Crystal record: Sc3Ag2 (I4/mmm)

This crystal was built from Ti3Ag2 (I4/mmm) by replacing Ti by Sc.

Structure relaxed by r2SCAN in our DFT code. Relaxed separately: the hybrid HSE06 (our DFT code), PBEsol (our DFT code) and the machine-learned potential PET-OMat-S.

Computing times, on virtual CPUs of a shared AMD EPYC server
Method | k-points | One run
r2SCAN (our DFT code) | 11×11×11 | 61 s on 1 CPU
PBEsol (our DFT code) | 11×11×11 | 39 s on 1 CPU
r2SCAN (our DFT code, second run) | 11×11×11 | 33 s on 1 CPU
HSE06 (our DFT code) | 9×9×9 | 49 s on 8 CPUs
HISS (our DFT code) | 9×9×9 | 39 s on 8 CPUs
PET-OMat-S | n/a | under 1 s on 1 CPU
One run is the wall time to compute the 5-atom cell from scratch, at fixed geometry with those k-points, plus any analysis of its bands, orbitals and charges, which differs between methods.

HSE06 tends to make a metal's bands too wide and its moments too large, so a GGA is often nearer to measurement. The density of states is a broadened average over interpolated bands, and can be 20% or more from the value at the Fermi level itself.

The crystal is tetragonal (I4/mmm). Its primitive cell in extended XYZ format, in Å:
5
Lattice="0 -3.5842 0 -3.5842 0 0 1.7921 -1.7921 -8.2273" pbc="T T T"
Sc 0 0 0
Sc -1.792 -1.792 -1.911
Sc 0 -3.584 -6.317
Ag -1.792 -1.792 -4.891
Ag 0 -3.584 -3.337

Property | r2SCAN | HSE06 | PBEsol | PET-OMat-S
Formation energy (eV/atom) | −0.148 | −0.164 | −0.162 | −0.162
Volume per atom (Å³) | 21.14 | 21.47 | 20.37 | 21.46
Bulk modulus (GPa) | 73 | 73 | 75 | 67
Density of states at E_F (states/eV per atom) | 1.21 | 0.58 | 1.18 | n/a
Shear modulus (GPa) | 18 | 39 | 34 | 31
Debye temperature from elasticity (K) | 218 | 319 | 296 | 285
Highest phonon at Γ (cm⁻¹) | n/a | 238 | 225 | 213

It has no band gap in r2SCAN, and the states at the Fermi level are mainly Sc d. It has none in HSE06 or HISS either. BEEF-vdW in the program VASP has no result, as it relaxes the parent to another structure.

At 0 K, PBEsol finds no imaginary vibration at the zone centre.